Crystal record: LiCoP2O7 (P1)

The starting structure is Materials Project mp-27043.

VASP relaxed the atoms and the lattice in PBE+U, with PBE PAW potentials (Li_sv, O, P, Co), a 520 eV cutoff, Gaussian smearing of 0.05 eV, U = 3.32 eV on Co d and 5×5×2 k-points along the computed cell's own vectors. r2SCAN was run once at that geometry, with no U, from the same starting spins. The spins are collinear and spin–orbit coupling is left out, so no moment has an orbital part. An atom's moment is the part within a sphere round it, so the atoms' moments needn't add up to the cell's. In a test, such moments on V to Ni lay typically 0.2 to 0.4 μB from measured ordered moments. In a test, a search of spin orders like the one below ended with antiparallel spins for three in four known antiferromagnets, and with parallel ones for seven in eight ferromagnets.

Computing times, on virtual CPUs of a shared Intel Xeon server
Method | k-points | Work | Runs | Total CPU time
PBE+U (VASP) | 5×5×2 | 1 cell of 22 atoms, relaxed | 22 | 4.6 h
r2SCAN (VASP) | 5×5×2 | 1 cell of 22 atoms, fixed geometry | 1 | 61 min
A total includes any relaxation, mostly from another method's geometry, and further runs for band edges, spin states, other properties or references, whose cells and meshes can differ.

The relaxed crystal lies within 0.1 Å of the higher symmetry C2. In a test of crystals so near a higher symmetry, about one in twenty had stopped over 1 meV per atom short of its minimum. The PBE+U formation energy is against the pure elements, each relaxed by the same method but with no U on Co. It includes the fitted corrections of Wang et al. (2021) that the Materials Project uses: −0.687 eV for each O and −1.638 eV for each Co. In a test on known compounds, such values lay typically 0.05 eV per atom from measured enthalpies, and over 0.18 in one case of ten. It doesn't show whether the crystal is stable against other compounds.

The crystal is triclinic (P1). Its 22-atom cell in extended XYZ format, in Å:
22
Lattice="-1.026 -0.0025 4.401 3.2413 -4.0889 0.0217 6.494 8.1868 0.0367" pbc="T T T"
Li 2.719 1.596 2.226
Li 5.966 5.69 2.244
O 0.011 -0.949 3.468
O 1.888 -2.148 1.101
O 1.276 0.326 1.334
O 3.588 -2.153 3.343
O 2.217 -0.238 4.416
O 5.45 -0.943 0.973
O 4.186 0.326 3.106
O 3.258 3.144 3.486
O 5.135 1.945 1.119
O 4.523 4.42 1.353
O 6.835 1.94 3.361
O 5.464 3.856 4.435
O 8.697 3.15 0.991
O 7.433 4.419 3.124
P 3.678 -0.808 4.036
P 1.784 -0.807 0.404
P 6.925 3.285 4.055
P 5.031 3.286 0.422
Co 2.727 -3.557 2.224
Co 5.974 0.536 2.242

Spin moments in μB, in the same order of atoms:
PBE+U: 0.00 0.00 0.10 0.09 0.13 0.05 0.00 −0.09 −0.12 −0.10 −0.09 −0.13 −0.05 0.00 0.09 0.12 0.00 0.01 0.00 −0.01 3.16 −3.16
r2SCAN: 0.00 0.00 0.11 0.10 0.14 0.06 0.00 −0.10 −0.13 −0.11 −0.10 −0.14 −0.06 0.00 0.10 0.13 0.00 0.01 0.00 −0.01 3.13 −3.13

Net spin moment of the 22-atom cell: PBE+U gives 0.00 μB, r2SCAN gives 0.00 μB
Formation energy: PBE+U gives −2.371 eV/atom
Volume: PBE+U gives 10.64 Å³ per atom

In PBE+U the state given has antiparallel spins that cancel, and a gap at the computed k-points. Its spins started with sizes of 4 μB on Co. The cell was doubled to hold this order. The crystal was first relaxed from a start with parallel spins, and two other patterns of signs were then tried at that geometry. The lower lay 10 meV per atom of Co below the first state, so it was relaxed in its turn and is the one given. The first had parallel spins, with a net moment of 8.00 μB for this cell. An order that wasn't tried may lie lower. The same was done from low starting moments on Co, which ended 34 meV per atom higher, with no moment on Co. The relaxation kept the symmetry of the atoms and their starting spins. Any distortions of under 0.02 Å were then averaged out. The crystal started in the space group C2 and ended in P1. That change may belong to this one state at 0 K, and need not be seen in a sample.